Relaxed structures: Cd6S4SeTe

In Cd6S4SeTe, one Cd atom in 12 (next to 2 S, 1 Se and 1 Te) was replaced by Al, Mn or In. All runs used one cell of 24 atoms, in which the atoms and the lattice relaxed.

Cd6S4SeTe (P1), relaxed in r2SCAN+rVV10:
24
Lattice="2.4372 -4.2484 -6.9221 -2.4368 -4.2485 6.9223 -11.0156 2.1247 -0.0173" pbc="T T T"
S -8.515 -2.124 -4.363
S -4.974 -4.248 -4.329
Cd -6.137 -2.124 -3.51
Cd -9.583 -4.248 -3.446
Cd -2.642 -4.248 -3.353
S -6.148 -6.372 -0.938
S -6.148 -2.124 -0.938
Se -9.744 -4.248 -0.817
S -2.485 -4.248 -0.843
Se -9.745 0 -0.817
S -2.486 0 -0.843
Cd -3.725 -6.372 -0.186
Cd -3.725 -2.124 -0.186
Cd -7.227 -4.248 0.038
Cd -0.079 -4.249 0.018
Cd -7.228 0 0.038
Cd -0.079 0 0.018
Te -3.637 -6.372 2.581
S -7.411 -4.248 2.593
S -10.952 -2.124 2.559
Te -3.637 -2.124 2.581
Cd -8.574 -2.124 3.412
Cd -12.02 -4.248 3.476
Cd -5.079 -4.248 3.569

Al substituting for Cd (next to 2 S, 1 Se and 1 Te) in Cd6S4SeTe (P1), 1 in 12, relaxed in r2SCAN:
24
Lattice="2.4222 -4.2668 -6.9407 -2.424 -4.2594 6.9355 -11.0481 2.1291 -0.05" pbc="T T T"
S -5.106 -4.258 -4.393
Te -1.073 -2.151 -4.316
S -8.65 -1.937 -4.325
Cd -9.642 -4.272 -3.48
Cd -6.184 -2.096 -3.509
Cd -2.744 -4.256 -3.414
Se -9.784 -0.004 -1.059
S -6.129 -6.4 -0.915
S -2.497 -4.252 -0.891
S -6.175 -2.133 -0.947
S -2.478 -0.01 -0.85
Se -9.744 -4.264 -0.844
Cd -3.69 -6.392 -0.202
Cd -3.747 -2.135 -0.224
Cd -0.078 -8.503 0.004
Cd -7.217 -4.269 0.034
Cd -0.096 -4.288 0.001
Cd -7.258 -0.001 -0.015
S -7.374 -4.278 2.595
S -11.057 -2.334 2.62
Te -3.646 -2.1 2.558
Al -12.042 -4.263 3.43
Cd -8.574 -2.177 3.45
Cd -5.03 -4.263 3.569

Al substituting for Cd (next to 2 S, 1 Se and 1 Te) in Cd6S4SeTe (P1), 1 in 12, relaxed in PBEsol:
24
Lattice="2.4033 -4.225 -6.8807 -2.4066 -4.2178 6.8752 -10.9556 2.1064 -0.0461" pbc="T T T"
S -5.05 -4.218 -4.349
Te -1.07 -2.133 -4.282
S -8.567 -1.946 -4.297
Cd -6.129 -2.08 -3.48
Cd -9.57 -4.231 -3.445
Cd -2.713 -4.218 -3.378
Se -9.703 -0.006 -1.023
S -6.083 -6.337 -0.908
S -2.478 -4.211 -0.879
S -6.129 -2.113 -0.94
Se -9.662 -4.224 -0.832
S -2.462 -0.012 -0.84
Cd -3.667 -6.33 -0.2
Cd -3.724 -2.116 -0.225
Cd -0.084 -8.419 0
Cd -7.156 -4.228 0.039
Cd -0.099 -4.246 -0.001
Cd -7.196 0 -0.007
Te -3.619 -2.083 2.531
S -7.313 -4.236 2.575
S -10.956 -2.284 2.587
Al -11.936 -4.222 3.403
Cd -8.502 -2.153 3.421
Cd -4.99 -4.224 3.542

Al substituting for Cd (next to 2 S, 1 Se and 1 Te) in Cd6S4SeTe (P1), 1 in 12, relaxed in r2SCAN+rVV10:
24
Lattice="2.4051 -4.2487 -6.9024 -2.4072 -4.24 6.8963 -10.9846 2.1194 -0.0543" pbc="T T T"
Cd 2.333 -4.229 -6.89
S -5.089 -4.241 -4.374
Te -1.075 -2.144 -4.294
S -8.602 -1.932 -4.308
Cd -9.575 -4.255 -3.469
Cd -6.152 -2.086 -3.496
Cd -2.74 -4.238 -3.399
Se -9.728 -0.005 -1.051
S -6.096 -6.372 -0.915
S -2.48 -4.233 -0.888
S -6.144 -2.124 -0.947
Se -9.687 -4.246 -0.844
S -2.462 -0.012 -0.841
Cd -3.668 -6.363 -0.207
Cd -3.728 -2.128 -0.225
Cd -7.174 -4.251 0.032
Cd -0.093 -4.266 0.003
Cd -7.214 -0.001 -0.018
Te -3.618 -2.086 2.544
S -7.329 -4.259 2.579
S -10.992 -2.321 2.597
Al -11.974 -4.245 3.406
Cd -8.526 -2.169 3.426
Cd -4.996 -4.24 3.55

Al substituting for Cd (next to 2 S, 1 Se and 1 Te) in Cd6S4SeTe (P1), 1 in 12, relaxed in HSE06:
24
Lattice="2.4434 -4.2612 -6.9644 -2.4449 -4.2672 6.9675 -11.053 2.1301 -0.0205" pbc="T T T"
Cd 2.361 -4.243 -6.953
S -5.074 -4.254 -4.383
S -8.639 -1.944 -4.312
Cd -9.647 -4.268 -3.46
Cd -6.175 -2.094 -3.494
Cd -2.707 -4.249 -3.41
Se -9.789 -0.001 -1.031
S -6.133 -6.399 -0.893
S -2.502 -4.255 -0.888
S -6.177 -2.134 -0.928
S -2.489 -0.008 -0.858
Se -9.765 -4.265 -0.823
Cd -3.692 -6.392 -0.175
Cd -3.744 -2.134 -0.206
Cd -0.094 -4.279 0.007
Cd -7.267 0 0.007
Cd -7.239 -4.268 0.052
Te -3.49 -6.414 2.646
S -7.389 -4.283 2.623
Te -3.667 -2.111 2.574
S -11.069 -2.329 2.66
Al -12.032 -4.269 3.487
Cd -8.586 -2.176 3.49
Cd -5.04 -4.274 3.594

Mn substituting for Cd (next to 2 S, 1 Se and 1 Te) in Cd6S4SeTe (P1), 1 in 12, spin-polarized, relaxed in r2SCAN:
24
Lattice="2.4393 -4.2528 -6.9301 -2.4393 -4.2524 6.9299 -11.035 2.1263 -0.0205" pbc="T T T"
S -5.006 -4.245 -4.344
S -8.583 -2.067 -4.344
Cd -9.621 -4.256 -3.459
Cd -6.18 -2.119 -3.515
Cd -2.652 -4.22 -3.378
S -6.145 -6.382 -0.923
S -2.492 -4.252 -0.856
S -6.166 -2.124 -0.938
Se -9.779 0 -0.924
Se -9.762 -4.253 -0.82
S -2.489 -0.001 -0.846
Cd -3.734 -2.126 -0.191
Cd -3.719 -6.379 -0.145
Cd -7.242 -4.254 0.038
Cd -0.078 -4.244 0.021
Cd -7.282 0.002 0.018
Cd -0.075 -0.009 0.022
Te -3.525 -6.383 2.629
S -7.412 -4.261 2.601
S -11.004 -2.185 2.589
Te -3.664 -2.122 2.58
Cd -8.593 -2.134 3.426
Mn -11.968 -4.25 3.457
Cd -5.064 -4.285 3.566

Mn substituting for Cd (next to 2 S, 1 Se and 1 Te) in Cd6S4SeTe (P1), 1 in 12, spin-polarized, relaxed in PBEsol:
24
Lattice="2.4188 -4.2069 -6.861 -2.419 -4.2063 6.8605 -10.924 2.103 -0.0137" pbc="T T T"
S -4.956 -4.196 -4.299
S -8.51 -2.034 -4.294
Cd -6.126 -2.094 -3.476
Cd -9.526 -4.212 -3.421
Cd -2.624 -4.163 -3.344
S -6.082 -6.314 -0.905
S -6.112 -2.1 -0.926
Se -9.686 0 -0.939
Se -9.664 -4.207 -0.806
S -2.469 -4.205 -0.844
S -2.465 -0.002 -0.831
Cd -3.704 -2.104 -0.189
Cd -3.683 -6.309 -0.129
Cd -7.167 -4.209 0.045
Cd -0.079 -4.195 0.021
Cd -7.218 0.002 0.019
Cd -0.076 -0.011 0.021
Te -3.446 -6.316 2.62
S -7.335 -4.218 2.581
S -10.902 -2.171 2.572
Te -3.635 -2.099 2.555
Mn -11.823 -4.202 3.422
Cd -8.509 -2.113 3.399
Cd -5.009 -4.251 3.534

Mn substituting for Cd (next to 2 S, 1 Se and 1 Te) in Cd6S4SeTe (P1), 1 in 12, spin-polarized, relaxed in r2SCAN+rVV10:
24
Lattice="2.4239 -4.2322 -6.8925 -2.4239 -4.2317 6.8923 -10.9759 2.116 -0.0242" pbc="T T T"
S -4.982 -4.224 -4.323
S -8.543 -2.058 -4.326
Cd -6.151 -2.109 -3.502
Cd -9.568 -4.236 -3.441
Cd -2.641 -4.196 -3.361
S -6.115 -6.351 -0.922
S -2.48 -4.231 -0.85
S -6.137 -2.113 -0.939
Se -9.726 0 -0.921
Se -9.709 -4.232 -0.814
S -2.477 0 -0.839
Cd -3.717 -2.116 -0.194
Cd -3.702 -6.347 -0.145
Cd -7.198 -4.234 0.037
Cd -0.08 -4.222 0.02
Cd -7.24 0.002 0.017
Cd -0.077 -0.01 0.02
Te -3.496 -6.352 2.616
S -7.372 -4.241 2.585
S -10.945 -2.173 2.57
Te -3.643 -2.112 2.566
Mn -11.894 -4.228 3.438
Cd -8.545 -2.124 3.402
Cd -5.037 -4.267 3.546

Mn substituting for Cd (next to 2 S, 1 Se and 1 Te) in Cd6S4SeTe (P1), 1 in 12, spin-polarized, relaxed in HSE06:
24
Lattice="2.4486 -4.2585 -6.9462 -2.4498 -4.2591 6.9461 -11.0608 2.1278 -0.014" pbc="T T T"
S -8.589 -2.083 -4.352
S -5.007 -4.254 -4.347
Cd -9.647 -4.262 -3.463
Cd -6.184 -2.125 -3.515
Cd -2.65 -4.234 -3.38
S -6.161 -6.391 -0.92
S -2.499 -4.259 -0.856
S -6.177 -2.128 -0.932
Se -9.802 -0.001 -0.905
Se -9.789 -4.26 -0.821
S -2.495 -0.002 -0.849
Cd -3.74 -2.13 -0.184
Cd -3.73 -6.389 -0.146
Cd -7.265 -4.261 0.041
Cd -0.077 -4.252 0.02
Cd -7.297 0.001 0.026
Cd -0.075 -0.006 0.02
Te -3.561 -6.393 2.628
S -7.432 -4.266 2.61
S -11.025 -2.177 2.597
Te -3.674 -2.129 2.588
Cd -8.614 -2.135 3.439
Mn -12.011 -4.257 3.47
Cd -5.08 -4.287 3.576

In substituting for Cd (next to 2 S, 1 Se and 1 Te) in Cd6S4SeTe (P1), 1 in 12, relaxed in r2SCAN:
24
Lattice="2.4545 -4.2994 -6.9882 -2.4574 -4.3002 6.9876 -11.0936 2.1461 -0.0149" pbc="T T T"
S -5.01 -4.298 -4.371
S -8.565 -2.164 -4.408
Cd -9.666 -4.302 -3.475
Cd -6.149 -2.152 -3.522
Cd -2.67 -4.322 -3.378
S -6.195 -6.449 -0.933
S -2.519 -4.299 -0.853
S -6.202 -2.155 -0.937
S -2.52 -0.004 -0.854
Se -9.825 -4.306 -0.829
Se -9.828 -0.005 -0.808
Cd -3.751 -6.45 -0.207
Cd -3.764 -2.152 -0.195
Cd -7.286 -4.302 0.041
Cd -0.097 -4.318 0
Cd -7.256 -0.002 0.043
Cd -0.099 0.016 0.001
Te -3.674 -6.454 2.609
S -7.467 -4.305 2.62
Te -3.672 -2.153 2.597
S -11.016 -2.137 2.577
In -12.069 -4.298 3.513
Cd -8.6 -2.151 3.466
Cd -5.124 -4.285 3.608

In substituting for Cd (next to 2 S, 1 Se and 1 Te) in Cd6S4SeTe (P1), 1 in 12, relaxed in PBEsol:
24
Lattice="2.4372 -4.2508 -6.9231 -2.4397 -4.2616 6.9289 -11.0013 2.1249 -0.0117" pbc="T T T"
S -8.49 -2.138 -4.365
S -4.965 -4.251 -4.327
Cd -6.096 -2.125 -3.486
Cd -9.586 -4.253 -3.437
Cd -2.648 -4.281 -3.339
S -6.144 -6.383 -0.918
S -6.151 -2.133 -0.926
Se -9.737 -4.261 -0.815
S -2.496 -4.254 -0.838
Se -9.743 -0.004 -0.785
S -2.497 -0.005 -0.843
Cd -3.721 -6.384 -0.205
Cd -3.736 -2.129 -0.192
Cd -0.101 -8.492 0.006
Cd -7.219 -4.258 0.049
Cd -0.098 -4.276 0.002
Cd -7.19 -0.001 0.047
Te -3.657 -6.397 2.583
S -7.401 -4.263 2.602
S -10.922 -2.113 2.557
Te -3.64 -2.135 2.575
Cd -8.529 -2.131 3.44
In -11.984 -4.252 3.492
Cd -5.081 -4.244 3.584

In substituting for Cd (next to 2 S, 1 Se and 1 Te) in Cd6S4SeTe (P1), 1 in 12, relaxed in r2SCAN+rVV10:
24
Lattice="2.4372 -4.2813 -6.9489 -2.4405 -4.2806 6.9472 -11.0314 2.1362 -0.0199" pbc="T T T"
S -4.985 -4.279 -4.351
S -8.519 -2.157 -4.391
Cd -9.608 -4.284 -3.457
Cd -6.115 -2.143 -3.51
Cd -2.656 -4.305 -3.36
S -6.166 -6.42 -0.934
S -6.175 -2.146 -0.939
Se -9.769 -4.287 -0.825
S -2.508 -4.28 -0.846
Se -9.774 -0.005 -0.803
S -2.509 -0.004 -0.846
Cd -3.734 -6.422 -0.209
Cd -3.748 -2.143 -0.201
Cd -7.241 -4.283 0.038
Cd -0.1 -4.299 -0.003
Cd -7.212 -0.002 0.039
Cd -0.102 0.017 -0.001
Te -3.649 -6.426 2.594
S -7.424 -4.286 2.601
S -10.954 -2.127 2.555
Te -3.646 -2.144 2.58
Cd -8.549 -2.141 3.439
In -11.994 -4.28 3.49
Cd -5.093 -4.265 3.587

In substituting for Cd (next to 2 S, 1 Se and 1 Te) in Cd6S4SeTe (P1), 1 in 12, relaxed in HSE06:
24
Lattice="2.4722 -4.2981 -7.0152 -2.4736 -4.299 7.0152 -11.1056 2.1475 0.0076" pbc="T T T"
Cd 2.371 -4.281 -7.011
S -4.997 -4.297 -4.374
S -8.574 -2.157 -4.404
Cd -9.676 -4.301 -3.467
Cd -6.149 -2.152 -3.52
Cd -2.651 -4.312 -3.386
S -6.198 -6.446 -0.921
S -2.519 -4.296 -0.859
S -6.206 -2.153 -0.929
S -2.524 -0.003 -0.862
Se -9.841 -4.301 -0.818
Se -9.843 -0.001 -0.789
Cd -3.751 -6.447 -0.197
Cd -3.766 -2.151 -0.183
Cd -0.095 -4.316 0.008
Cd -7.298 -4.299 0.054
Cd -7.264 -0.001 0.061
Te -3.665 -6.447 2.62
S -7.478 -4.303 2.638
Te -3.687 -2.152 2.61
S -11.042 -2.145 2.615
Cd -8.615 -2.149 3.498
In -12.081 -4.301 3.567
Cd -5.133 -4.287 3.626
